Crystal record: Mg4GeHfO8 (P3m1)

This crystal was modelled from Mg4GeSiO8 (P3m1; itself made from Mg2SiO4 by substitution) by replacing Si by Hf.

The geometry is from PBEsol (VASP, 520 eV cutoff) under symmetry constraints. Single-point runs followed with the hybrid HSE06@PBE (GPAW). Values from the machine-learned potential SevenNet-0 follow a separate relaxation.

Computing times, on virtual CPUs of a shared server
Method | k-points | One run
PBEsol (VASP) | 5×5×5 | not given
r2SCAN (VASP) | 5×5×5 | not given
HSE06@PBE (GPAW) | 3×3×3 | 5.7 min on 4 CPUs
SevenNet-0 | n/a | under 1 s on 1 CPU
One run is the wall time to compute the 14-atom cell from scratch, at fixed geometry with those k-points, plus any analysis of its bands, orbitals and charges, which differs between methods.

Band gap (eV): PBEsol gives 3.44, HSE06@PBE gives 5.24
Formation energy (eV/atom): PBEsol gives −2.646, SevenNet-0 gives −2.571
Volume per atom (Å³): PBEsol gives 11.56, SevenNet-0 gives 12.00
Bulk modulus (GPa): SevenNet-0 gives 99
Harmonic-mean electron mass (m_e): PBEsol gives 0.415
Harmonic-mean hole mass (m_e): PBEsol gives 3.07

In PBEsol the gap is direct; the valence edge is mainly O p.

At 0 K, SevenNet-0 finds no imaginary vibration in a supercell of 28 atoms.

The crystal is trigonal (P3m1). Its primitive cell in extended XYZ format, in Å:
14
Lattice="-3.0176 0 5.2267 6.0352 0 0 0 5.1323 0" pbc="T T T"
O 3.018 1.467 1.742
O -1.448 1.221 4.321
O 0 3.418 3.484
O 1.448 1.221 4.321
O 0 1.221 1.812
O 4.383 3.99 0.954
O 1.652 3.99 0.954
O 3.018 3.99 3.319
Mg 4.513 2.546 2.605
Mg 3.018 2.546 0.016
Mg 0 0.14 0
Mg 1.523 2.546 2.605
Hf 0 0.234 3.484
Ge 3.018 4.832 1.742

Hf has 4 O at 1.94 to 1.95 Å; Mg has 6 O at 1.96 to 2.30 Å; Ge has 4 O at 1.77 to 1.79 Å.